Relaxed structures: TaSi2

Films of TaSi2 with (0001) faces were cut to different thicknesses. Each has the bulk's composition, and bare surfaces. The in-plane lattice was held at the bulk's, and all atoms relaxed.

The (0001) surface of TaSi2 (P6422), 4.4 Å film, relaxed in PBEsol (GPAW):
6
Lattice="4.7695 0 0 -2.3847 4.1305 0 0 0 15.1847" pbc="T T F"
Si 3.704 0.762 6.393
Si -1.32 3.369 6.393
Ta 1.192 2.065 6.737
Ta 2.385 0 8.448
Si -0.127 1.303 8.792
Si 2.512 2.827 8.792

The (0001) surface of TaSi2 (P6422), 6.6 Å film, relaxed in PBEsol (GPAW):
9
Lattice="4.7695 0 0 -2.3847 4.1305 0 0 0 17.3695" pbc="T T F"
Si 3.561 0.718 6.425
Si -1.176 3.412 6.425
Ta 1.192 2.065 6.576
Ta 2.385 0 8.685
Si 0 1.297 8.685
Si 2.385 2.833 8.685
Ta -1.192 2.065 10.793
Si 1.209 0.718 10.944
Si 1.176 3.412 10.944

The (0001) surface of TaSi2 (P6422), 8.7 Å film, relaxed in PBEsol (GPAW):
12
Lattice="4.7695 0 0 -2.3847 4.1305 0 0 0 19.5542" pbc="T T F"
Si 3.546 0.717 6.419
Si -1.161 3.413 6.419
Ta 1.192 2.065 6.558
Ta 2.385 0 8.704
Si 0.016 1.313 8.667
Si 2.368 2.817 8.667
Si 1.129 0.671 10.887
Ta -1.192 2.065 10.85
Si 1.256 3.46 10.887
Ta 1.192 2.065 12.996
Si 3.536 0.701 13.135
Si -1.152 3.429 13.135

The (0001) surface of TaSi2 (P6422), 10.9 Å film, relaxed in PBEsol (GPAW):
15
Lattice="4.7695 0 0 -2.3847 4.1305 0 0 0 21.739" pbc="T T F"
Si 3.544 0.707 6.402
Si -1.159 3.423 6.402
Ta 1.192 2.065 6.563
Ta 2.385 0 8.685
Si 0.003 1.305 8.66
Si 2.382 2.826 8.66
Si 1.151 0.664 10.869
Ta -1.192 2.065 10.869
Si 1.234 3.466 10.869
Si 3.638 0.65 13.079
Ta 1.192 2.065 13.054
Si -1.253 3.481 13.079
Ta 2.385 0 15.176
Si 0 1.415 15.337
Si 2.384 2.716 15.337
